Relaxed structures: MgGeAs2

In MgGeAs2, one Ge atom in 8 was replaced by Pd, Ag or Pt. All runs used one cell of 32 atoms, in which the atoms and the lattice relaxed.

MgGeAs2 (I-42d), relaxed in r2SCAN+SOC:
{"group": "I-42d", "cell": {"a": 5.965, "c": 11.088}, "sites": [["As", "8d", 0.2247, 0.75, 0.625], ["Ge", "4b", 0, 0, 0.5], ["Mg", "4a", 0, 0, 0]]}

Pd substituting for Ge in MgGeAs2 (I-42d), 1 in 8, relaxed in r2SCAN:
{"group": "I-4", "cell": {"a": 8.463, "c": 21.992}, "sites": [["As", "8g", 0.0076, 0.2624, 0.6879], ["As", "8g", 0.0114, 0.7645, 0.437], ["As", "8g", 0.0161, 0.263, 0.1866], ["As", "8g", 0.0169, 0.7598, 0.9403], ["Ge", "2b", 0, 0, 0.5], ["Ge", "2c", 0, 0.5, 0.25], ["Ge", "2d", 0, 0.5, 0.75], ["Ge", "8g", 0.2446, 0.2505, 0.6244], ["Mg", "4e", 0, 0, 0.2491], ["Mg", "4f", 0, 0.5, 0.0023], ["Mg", "8g", 0.2456, 0.2463, 0.8767], ["Pd", "2a", 0, 0, 0]]}

Pd substituting for Ge in MgGeAs2 (I-42d), 1 in 8, relaxed in PBEsol:
{"group": "I-4", "cell": {"a": 8.48, "c": 21.799}, "sites": [["As", "8g", 0.0066, 0.2624, 0.6876], ["As", "8g", 0.0113, 0.764, 0.4371], ["As", "8g", 0.0162, 0.263, 0.1865], ["As", "8g", 0.0176, 0.7619, 0.941], ["Ge", "2b", 0, 0, 0.5], ["Ge", "2c", 0, 0.5, 0.25], ["Ge", "2d", 0, 0.5, 0.75], ["Ge", "8g", 0.2444, 0.2507, 0.6244], ["Mg", "4e", 0, 0, 0.2492], ["Mg", "4f", 0, 0.5, 0.0017], ["Mg", "8g", 0.2447, 0.2456, 0.8773], ["Pd", "2a", 0, 0, 0]]}

Pd substituting for Ge in MgGeAs2 (I-42d), 1 in 8, relaxed in HSE06:
{"group": "I-4", "cell": {"a": 8.464, "c": 22.025}, "sites": [["As", "8g", 0.0081, 0.263, 0.6877], ["As", "8g", 0.0114, 0.7653, 0.4368], ["As", "8g", 0.0163, 0.263, 0.1866], ["As", "8g", 0.0173, 0.7594, 0.9407], ["Ge", "2b", 0, 0, 0.5], ["Ge", "2c", 0, 0.5, 0.25], ["Ge", "2d", 0, 0.5, 0.75], ["Ge", "8g", 0.2447, 0.2505, 0.6243], ["Mg", "4e", 0, 0, 0.2494], ["Mg", "4f", 0, 0.5, 0.0034], ["Mg", "8g", 0.2452, 0.2463, 0.8767], ["Pd", "2a", 0, 0, 0]]}

Ag substituting for Ge in MgGeAs2 (I-42d), 1 in 8, relaxed in r2SCAN:
{"group": "I-4", "cell": {"a": 8.423, "c": 22.406}, "sites": [["Ag", "2a", 0, 0, 0], ["As", "8g", 0.0072, 0.258, 0.6904], ["As", "8g", 0.0115, 0.7644, 0.4372], ["As", "8g", 0.0157, 0.7523, 0.9351], ["As", "8g", 0.017, 0.2655, 0.1859], ["Ge", "2b", 0, 0, 0.5], ["Ge", "2c", 0, 0.5, 0.25], ["Ge", "2d", 0, 0.5, 0.75], ["Ge", "8g", 0.2408, 0.2487, 0.6256], ["Mg", "4e", 0, 0, 0.2453], ["Mg", "4f", 0, 0.5, 0.0014], ["Mg", "8g", 0.2491, 0.7508, 0.1249]]}

Ag substituting for Ge in MgGeAs2 (I-42d), 1 in 8, relaxed in PBEsol:
{"group": "I-4", "cell": {"a": 8.429, "c": 22.266}, "sites": [["Ag", "2a", 0, 0, 0], ["As", "8g", 0.0073, 0.2574, 0.6906], ["As", "8g", 0.0116, 0.7636, 0.4375], ["As", "8g", 0.0155, 0.7558, 0.9355], ["As", "8g", 0.0165, 0.266, 0.1856], ["Ge", "2b", 0, 0, 0.5], ["Ge", "2c", 0, 0.5, 0.25], ["Ge", "2d", 0, 0.5, 0.75], ["Ge", "8g", 0.2409, 0.2488, 0.6255], ["Mg", "4e", 0, 0, 0.2445], ["Mg", "4f", 0, 0.5, 0.0003], ["Mg", "8g", 0.2491, 0.2498, 0.8753]]}

Pt substituting for Ge in MgGeAs2 (I-42d), 1 in 8, relaxed in r2SCAN:
{"group": "I-4", "cell": {"a": 8.467, "c": 21.972}, "sites": [["As", "8g", 0.008, 0.2628, 0.6877], ["As", "8g", 0.0117, 0.7644, 0.4371], ["As", "8g", 0.0158, 0.2627, 0.1867], ["As", "8g", 0.016, 0.761, 0.9407], ["Ge", "2b", 0, 0, 0.5], ["Ge", "2c", 0, 0.5, 0.25], ["Ge", "2d", 0, 0.5, 0.75], ["Ge", "8g", 0.2451, 0.2506, 0.6244], ["Mg", "4e", 0, 0, 0.2495], ["Mg", "4f", 0, 0.5, 0.0025], ["Mg", "8g", 0.2465, 0.2466, 0.8766], ["Pt", "2a", 0, 0, 0]]}

Pt substituting for Ge in MgGeAs2 (I-42d), 1 in 8, relaxed in PBEsol:
{"group": "I-4", "cell": {"a": 8.485, "c": 21.798}, "sites": [["As", "8g", 0.0071, 0.2627, 0.6876], ["As", "8g", 0.0117, 0.764, 0.4372], ["As", "8g", 0.016, 0.2628, 0.1866], ["As", "8g", 0.0164, 0.7623, 0.9411], ["Ge", "2b", 0, 0, 0.5], ["Ge", "2c", 0, 0.5, 0.25], ["Ge", "2d", 0, 0.5, 0.75], ["Ge", "8g", 0.2448, 0.2507, 0.6245], ["Mg", "4e", 0, 0, 0.2495], ["Mg", "4f", 0, 0.5, 0.002], ["Mg", "8g", 0.2459, 0.7541, 0.123], ["Pt", "2a", 0, 0, 0]]}

Pt substituting for Ge in MgGeAs2 (I-42d), 1 in 8, relaxed in r2SCAN+SOC:
{"group": "I-4", "cell": {"a": 8.466, "c": 21.979}, "sites": [["As", "8g", 0.0081, 0.2628, 0.6876], ["As", "8g", 0.0116, 0.7642, 0.4372], ["As", "8g", 0.0157, 0.2627, 0.1867], ["As", "8g", 0.016, 0.7614, 0.9407], ["Ge", "2b", 0, 0, 0.5], ["Ge", "2c", 0, 0.5, 0.25], ["Ge", "2d", 0, 0.5, 0.75], ["Ge", "8g", 0.2453, 0.2505, 0.6244], ["Mg", "4e", 0, 0, 0.2495], ["Mg", "4f", 0, 0.5, 0.0022], ["Mg", "8g", 0.2466, 0.7534, 0.1234], ["Pt", "2a", 0, 0, 0]]}

Pt substituting for Ge in MgGeAs2 (I-42d), 1 in 8, relaxed in HSE06:
{"group": "I-4", "cell": {"a": 8.47, "c": 21.996}, "sites": [["As", "8g", 0.0086, 0.2633, 0.6875], ["As", "8g", 0.0116, 0.7651, 0.4369], ["As", "8g", 0.0159, 0.2628, 0.1867], ["As", "8g", 0.0167, 0.7607, 0.9411], ["Ge", "2b", 0, 0, 0.5], ["Ge", "2c", 0, 0.5, 0.25], ["Ge", "2d", 0, 0.5, 0.75], ["Ge", "8g", 0.2453, 0.2505, 0.6243], ["Mg", "4e", 0, 0, 0.2497], ["Mg", "4f", 0, 0.5, 0.0033], ["Mg", "8g", 0.2459, 0.2467, 0.8766], ["Pt", "2a", 0, 0, 0]]}
